Relaxed structures: NbCr2

In NbCr2, one Nb atom in 8 was replaced by V, Zr or Hf. All runs used one cell of 24 atoms, in which the atoms and the lattice relaxed.

V substituting for Nb in NbCr2 (Fd-3m), 1 in 8, relaxed in r2SCAN (our DFT code):
{"group": "P-43m", "cell": {"a": 6.884}, "sites": [["Cr", "4e", 0.3743, 0.3743, 0.6257], ["Cr", "12i", 0.1235, 0.1235, 0.6274], ["Nb", "3c", 0, 0.5, 0.5], ["Nb", "4e", 0.2476, 0.2476, 0.2476], ["V", "1a", 0, 0, 0]]}

V substituting for Nb in NbCr2 (Fd-3m), 1 in 8, relaxed in PBEsol (Quantum ESPRESSO):
{"group": "P-43m", "cell": {"a": 6.839}, "sites": [["Cr", "4e", 0.3744, 0.3744, 0.6256], ["Cr", "12i", 0.1236, 0.1236, 0.6274], ["Nb", "3c", 0, 0.5, 0.5], ["Nb", "4e", 0.2476, 0.2476, 0.2476], ["V", "1a", 0, 0, 0]]}

V substituting for Nb in NbCr2 (Fd-3m), 1 in 8, relaxed in LDA (our DFT code):
{"group": "P-43m", "cell": {"a": 6.785}, "sites": [["Cr", "4e", 0.3744, 0.3744, 0.6256], ["Cr", "12i", 0.1235, 0.1235, 0.6276], ["Nb", "3c", 0, 0.5, 0.5], ["Nb", "4e", 0.2475, 0.2475, 0.2475], ["V", "1a", 0, 0, 0]]}

V substituting for Nb in NbCr2 (Fd-3m), 1 in 8, relaxed in HSE06 (our DFT code):
{"group": "P-43m", "cell": {"a": 6.839}, "sites": [["Cr", "4e", 0.3736, 0.3736, 0.6264], ["Cr", "12i", 0.1231, 0.1231, 0.6275], ["Nb", "3c", 0, 0.5, 0.5], ["Nb", "4e", 0.2474, 0.2474, 0.2474], ["V", "1a", 0, 0, 0]]}

Zr substituting for Nb in NbCr2 (Fd-3m), 1 in 8, relaxed in r2SCAN (our DFT code):
{"group": "P-43m", "cell": {"a": 6.937}, "sites": [["Cr", "4e", 0.3758, 0.3758, 0.6242], ["Cr", "12i", 0.1262, 0.1262, 0.6231], ["Nb", "3c", 0, 0.5, 0.5], ["Nb", "4e", 0.2509, 0.2509, 0.2509], ["Zr", "1a", 0, 0, 0]]}

Zr substituting for Nb in NbCr2 (Fd-3m), 1 in 8, relaxed in PBEsol (Quantum ESPRESSO):
{"group": "P-43m", "cell": {"a": 6.889}, "sites": [["Cr", "4e", 0.3757, 0.3757, 0.6243], ["Cr", "12i", 0.1261, 0.1261, 0.6231], ["Nb", "3c", 0, 0.5, 0.5], ["Nb", "4e", 0.2511, 0.2511, 0.2511], ["Zr", "1a", 0, 0, 0]]}

Zr substituting for Nb in NbCr2 (Fd-3m), 1 in 8, relaxed in LDA (our DFT code):
{"group": "P-43m", "cell": {"a": 6.835}, "sites": [["Cr", "4e", 0.3757, 0.3757, 0.6243], ["Cr", "12i", 0.1262, 0.1262, 0.623], ["Nb", "3c", 0, 0.5, 0.5], ["Nb", "4e", 0.2511, 0.2511, 0.2511], ["Zr", "1a", 0, 0, 0]]}

Zr substituting for Nb in NbCr2 (Fd-3m), 1 in 8, relaxed in HSE06 (our DFT code):
{"group": "P-43m", "cell": {"a": 6.893}, "sites": [["Cr", "4e", 0.376, 0.376, 0.624], ["Cr", "12i", 0.1262, 0.1262, 0.6232], ["Nb", "3c", 0, 0.5, 0.5], ["Nb", "4e", 0.2505, 0.2505, 0.2505], ["Zr", "1a", 0, 0, 0]]}

Hf substituting for Nb in NbCr2 (Fd-3m), 1 in 8, relaxed in r2SCAN (our DFT code):
{"group": "P-43m", "cell": {"a": 6.93}, "sites": [["Cr", "4e", 0.3755, 0.3755, 0.6245], ["Cr", "12i", 0.1256, 0.1256, 0.624], ["Hf", "1a", 0, 0, 0], ["Nb", "3c", 0, 0.5, 0.5], ["Nb", "4e", 0.2504, 0.2504, 0.2504]]}

Hf substituting for Nb in NbCr2 (Fd-3m), 1 in 8, relaxed in PBEsol (Quantum ESPRESSO):
{"group": "P-43m", "cell": {"a": 6.883}, "sites": [["Cr", "4e", 0.3755, 0.3755, 0.6245], ["Cr", "12i", 0.1257, 0.1257, 0.6238], ["Hf", "1a", 0, 0, 0], ["Nb", "3c", 0, 0.5, 0.5], ["Nb", "4e", 0.2506, 0.2506, 0.2506]]}

Hf substituting for Nb in NbCr2 (Fd-3m), 1 in 8, relaxed in LDA (our DFT code):
{"group": "P-43m", "cell": {"a": 6.829}, "sites": [["Cr", "4e", 0.3755, 0.3755, 0.6245], ["Cr", "12i", 0.1256, 0.1256, 0.6239], ["Hf", "1a", 0, 0, 0], ["Nb", "3c", 0, 0.5, 0.5], ["Nb", "4e", 0.2505, 0.2505, 0.2505]]}

Hf substituting for Nb in NbCr2 (Fd-3m), 1 in 8, relaxed in HSE06 (our DFT code):
{"group": "P-43m", "cell": {"a": 6.888}, "sites": [["Cr", "4e", 0.3757, 0.3757, 0.6243], ["Cr", "12i", 0.1257, 0.1257, 0.6238], ["Hf", "1a", 0, 0, 0], ["Nb", "3c", 0, 0.5, 0.5], ["Nb", "4e", 0.2501, 0.2501, 0.2501]]}
